Computed properties of Ba4GeS5 (I4)

Ba4GeS5 was derived from Ca4GeS5 (I4) by replacing Ca by Ba.

We optimised the atoms and lattice with plane-wave PBEsol in our DFT code, keeping the symmetry. We then ran the hybrid HSE06 (VASP) on the result. For comparison we relaxed it with the machine-learned potential PET-MAD-S 1.6.

Computing times, on virtual CPUs of a shared AMD EPYC server
Method | k-points | One run
PBEsol (our DFT code) | 6×6×6 | 93 s on 1 CPU
MS1 (VASP) | 6×6×6 | not given
r2SCAN (our DFT code) | 6×6×6 | 73 s on 1 CPU
DSH (VASP) | 3×3×3 | not given
HSE06 (VASP) | 3×3×3 | not given
PET-MAD-S 1.6 | n/a | under 1 s on 1 CPU
One run is the wall time to compute the 10-atom cell from scratch, at fixed geometry with those k-points, plus any analysis of its bands, orbitals and charges, which differs between methods. One run of DSH (VASP) leaves out the run for its permittivity. Semilocal runs correct the energies, forces and stresses of HSE06 (VASP) for a coarse k-mesh, and a single run's time leaves them out.

A machine-learned potential finds that this structure, once disturbed, distorts and gains at least 11 meV per atom. The formation energy's elemental references include the S8 molecule. The HSE06 k-mesh is coarse, which can put its gap about 0.05 eV off.

{"space_group": "I4 (No. 79)", "abc_angstrom": [9.742, 9.742, 6.284], "angles": [90, 90, 90], "sites": [["S", "2a", 0, 0, 0.0902], ["S", "8c", 0.0945, 0.2875, 0.4941], ["Ba", "8c", 0.4002, 0.2018, 0.4951], ["Ge", "2a", 0, 0, 0.4622]]}

Ba has 6 S at 3.09 to 3.22 Å; Ge has 5 S at 2.34 to 2.95 Å.

Property | Method and value
Band gap (eV) | PBEsol gives 1.99, HSE06 gives 2.85
Formation energy (eV/atom) | PBEsol gives −1.744, PET-MAD-S 1.6 gives −1.984
Volume per atom (Å³) | PBEsol gives 29.82, PET-MAD-S 1.6 gives 31.19
Harmonic-mean electron mass (m_e) | PBEsol gives 0.481, HSE06 gives 0.466
Long-wavelength refractive index | PBEsol gives 2.42
Highest TO phonon at Γ (cm⁻¹) | PBEsol gives 284, PET-MAD-S 1.6 gives 269

In PBEsol the gap is indirect; the valence edge is mainly S p; the conduction edge is mainly Ba d.

At 0 K, PBEsol finds it unstable, with imaginary vibration at the zone centre (down to 64i cm⁻¹).